Crystal record: C2H3HgClN (P21/m)

C2H3HgClN was built from C2H3AuClN (P21) by replacing Au by Hg.

Structure relaxed by r2SCAN+D3(BJ) in our DFT code. Relaxed separately: rVV10 (our DFT code).

Computing times, on virtual CPUs of a shared AMD EPYC server
Method | k-points | One run
r2SCAN+D3(BJ) (our DFT code) | 8×5×4 | 71 s on 1 CPU
r2SCAN+D3(BJ) (VASP) | 8×5×4 | not given
rVV10 (our DFT code) | 8×5×4 | 46 s on 1 CPU
r2SCAN (our DFT code) | 8×5×4 | 46 s on 1 CPU
HSE06+D3(BJ) (VASP) | 8×6×4 | not given
One run is the wall time to compute the 16-atom cell from scratch, at fixed geometry with those k-points, plus any analysis of its bands, orbitals and charges, which differs between methods. HSE06+D3(BJ) (VASP) takes its exact exchange from every second k-point along each axis.

An atom moved by 0.8 Å as the cell relaxed, so its bonds may not be those that it was built with. The cell's proportions changed by 25% as it relaxed. A machine-learned potential finds that this structure, once disturbed, distorts and gains at least 16 meV per atom. Relaxed with r2SCAN+D3(BJ) (VASP) in place of r2SCAN+D3(BJ) (our DFT code), this cell has proportions that differ by 4%, so its geometry is uncertain. The formation energy's elemental references include diamond-cubic C. The density of states is a broadened average over interpolated bands, and can be 20% or more from the value at the Fermi level itself.

data_C2H3HgClN
_symmetry_space_group_name_H-M 'P21/m'
_symmetry_Int_Tables_number 11
_cell_length_a 4.329
_cell_length_b 5.329
_cell_length_c 9.585
_cell_angle_alpha 90
_cell_angle_beta 90.95
_cell_angle_gamma 90
loop_
_atom_site_label
_atom_site_fract_x
_atom_site_fract_y
_atom_site_fract_z
H1 0.6842 0.0827 0.4044
H2 0.3271 0.25 0.4189
C1 0.5165 0.25 0.1057
C2 0.5561 0.25 0.3733
N1 0.5269 0.25 0.2272
Cl1 0.0704 0.75 0.3011
Hg1 0.0958 0.25 0.9498

Method | Formation energy (eV/atom) | Volume per atom (Å³) | Density of states within 0.4 eV of E_F (states/eV per atom) | Highest phonon at Γ (cm⁻¹)
r2SCAN+D3(BJ) | 0.008 | 13.82 | 0.10 | 3129
rVV10 | −0.012 | 14.17 | 0.11 | 3032

It has no band gap in r2SCAN+D3(BJ). It has none in HSE06+D3(BJ) either. BEEF-vdW in the program VASP has no result, as its cell changes shape by over a third as it relaxes. Local-orbital LDA in the program SIESTA has no result, as its relaxation didn't settle in 14 steps.

At 0 K, r2SCAN+D3(BJ) finds no imaginary vibration at the zone centre.